Relaxed structures: IrBiTe

In IrBiTe, a fraction x of the Te atoms was replaced by S. Every composition used one cell of 12 atoms with 4 of these sites, and the atoms and the lattice relaxed.

IrBiTe (P213), relaxed in HSE06 (VASP):
{"group": "P2_13", "cell": {"a": 6.524}, "sites": [["Bi", "4a", 0.131, 0.631, 0.869], ["Ir", "4a", 0.0072, 0.0072, 0.0072], ["Te", "4a", 0.1247, 0.8753, 0.3753]]}

IrBiTe (P213), relaxed in PBEsol (VASP):
{"group": "P2_13", "cell": {"a": 6.521}, "sites": [["Bi", "4a", 0.1318, 0.6318, 0.8682], ["Ir", "4a", 0.0078, 0.0078, 0.0078], ["Te", "4a", 0.1259, 0.8741, 0.3741]]}

Ir4Bi4Te3S (R3), relaxed in PBEsol (VASP):
{"group": "R3", "cell": {"a": 9.045, "c": 11.297}, "sites": [["Bi", "3a", 0, 0, 0.3769], ["Bi", "9b", 0.092, 0.4116, 0.5433], ["Ir", "3a", 0, 0, 0.0093], ["Ir", "9b", 0.1673, 0.8164, 0.3286], ["S", "3a", 0, 0, 0.6211], ["Te", "9b", 0.0001, 0.7496, 0.1257]]}

Ir4Bi4Te3S (R3), relaxed in r2SCAN (VASP):
{"group": "R3", "cell": {"a": 9.133, "c": 11.347}, "sites": [["Bi", "3a", 0, 0, 0.3773], ["Bi", "9b", 0.0908, 0.4122, 0.5431], ["Ir", "3a", 0, 0, 0.0082], ["Ir", "9b", 0.1659, 0.8191, 0.3294], ["S", "3a", 0, 0, 0.6202], ["Te", "9b", 0.0837, 0.6675, 0.7923]]}

Ir2Bi2TeS (P21), relaxed in PBEsol (VASP):
{"group": "P2_1", "cell": {"a": 6.343, "b": 6.343, "c": 6.354, "beta": 91.83}, "sites": [["Bi", "2a", 0.1386, 0.8649, 0.3911], ["Bi", "2a", 0.3732, 0.1281, 0.871], ["Ir", "2a", 0.0255, 0.4855, 0.2454], ["Ir", "2a", 0.4903, 0.5188, 0.7244], ["S", "2a", 0.3808, 0.3809, 0.371], ["Te", "2a", 0.1243, 0.6218, 0.8751]]}

Ir2Bi2TeS (P21), relaxed in r2SCAN (VASP):
{"group": "P2_1", "cell": {"a": 6.393, "b": 6.401, "c": 6.403, "beta": 91.43}, "sites": [["Bi", "2a", 0.1368, 0.8662, 0.3887], ["Bi", "2a", 0.3744, 0.127, 0.8706], ["Ir", "2a", 0.0208, 0.4877, 0.2453], ["Ir", "2a", 0.4909, 0.5152, 0.7293], ["S", "2a", 0.3805, 0.3819, 0.3701], ["Te", "2a", 0.1231, 0.622, 0.8744]]}

Ir4Bi4TeS3 (R3), relaxed in PBEsol (VASP):
{"group": "R3", "cell": {"a": 8.916, "c": 10.615}, "sites": [["Bi", "3a", 0, 0, 0.3577], ["Bi", "9b", 0.0824, 0.4132, 0.5449], ["Ir", "3a", 0, 0, 0.0229], ["Ir", "9b", 0.1438, 0.806, 0.3272], ["S", "9b", 0.0877, 0.6756, 0.7933], ["Te", "3a", 0, 0, 0.6229]]}

Ir4Bi4TeS3 (R3), relaxed in r2SCAN (VASP):
{"group": "R3", "cell": {"a": 8.976, "c": 10.746}, "sites": [["Bi", "3a", 0, 0, 0.3602], ["Bi", "9b", 0.082, 0.4143, 0.5443], ["Ir", "3a", 0, 0, 0.0194], ["Ir", "9b", 0.1479, 0.8103, 0.328], ["S", "9b", 0.0875, 0.6759, 0.7938], ["Te", "3a", 0, 0, 0.6224]]}
